Relaxed structures: Ga3PAsSb

One point defect at a time was put into Ga3PAsSb: As-on-Ga antisite (next to 3 P and 1 Sb); Ga vacancy (next to 1 As and 3 Sb); Li interstitial. The perfect cell has 24 atoms. Its lattice was held, and the atoms relaxed.

A neutral As-on-Ga antisite (next to 3 P and 1 Sb) in Ga3PAsSb (P3m1), 24-atom cell, relaxed in LDA (VASP):
{"group": "P3m1", "cell": {"a": 8.049, "c": 9.884}, "sites": [["As", "1b", "1/3", "2/3", 0.0256], ["As", "1c", "2/3", "1/3", 0.4102], ["As", "3d", 0.1671, 0.3343, 0.4056], ["Ga", "1a", 0, 0, 0.327], ["Ga", "1c", "2/3", "1/3", 0.6536], ["Ga", "3d", 0.1654, 0.3307, 0.6506], ["Ga", "3d", 0.3335, 0.1667, 0.0188], ["Ga", "3d", 0.5013, 0.0026, 0.327], ["P", "1a", 0, 0, 0.09], ["P", "3d", 0.5092, 0.0184, 0.0908], ["Sb", "1b", "1/3", "2/3", 0.7511], ["Sb", "3d", 0.3334, 0.1667, 0.7548]]}

A neutral Ga vacancy (next to 1 As and 3 Sb) in Ga3PAsSb (P3m1), 24-atom cell, relaxed in LDA (VASP):
{"group": "P3m1", "cell": {"a": 8.049, "c": 9.884}, "sites": [["As", "1a", 0, 0, 0.4369], ["As", "3d", 0.5005, 0.001, 0.406], ["Ga", "1b", "1/3", "2/3", 0.3232], ["Ga", "1c", "2/3", "1/3", 0.0251], ["Ga", "3d", 0.0108, 0.5054, 0.6523], ["Ga", "3d", 0.1653, 0.3307, 0.0134], ["Ga", "3d", 0.3195, 0.1597, 0.3328], ["P", "1b", "1/3", "2/3", 0.0822], ["P", "3d", 0.3305, 0.1653, 0.0925], ["Sb", "1c", "2/3", "1/3", 0.7557], ["Sb", "3d", 0.1391, 0.2782, 0.7448]]}

A neutral Li interstitial in Ga3PAsSb (P3m1), 24-atom cell, relaxed in LDA (VASP):
{"group": "P3m1", "cell": {"a": 8.049, "c": 9.884}, "sites": [["As", "1a", 0, 0, 0.4043], ["As", "3d", 0.501, 0.0021, 0.4046], ["Ga", "1a", 0, 0, 0.648], ["Ga", "1b", "1/3", "2/3", 0.3333], ["Ga", "1c", "2/3", "1/3", 0.0224], ["Ga", "3d", 0.1721, 0.3443, 0.0241], ["Ga", "3d", 0.3323, 0.1661, 0.3245], ["Ga", "3d", 0.5027, 0.0053, 0.6492], ["Li", "1a", 0, 0, 0.9188], ["P", "1b", "1/3", "2/3", 0.0961], ["P", "3d", 0.3317, 0.1659, 0.0872], ["Sb", "1c", "2/3", "1/3", 0.7581], ["Sb", "3d", 0.1691, 0.3382, 0.7536]]}
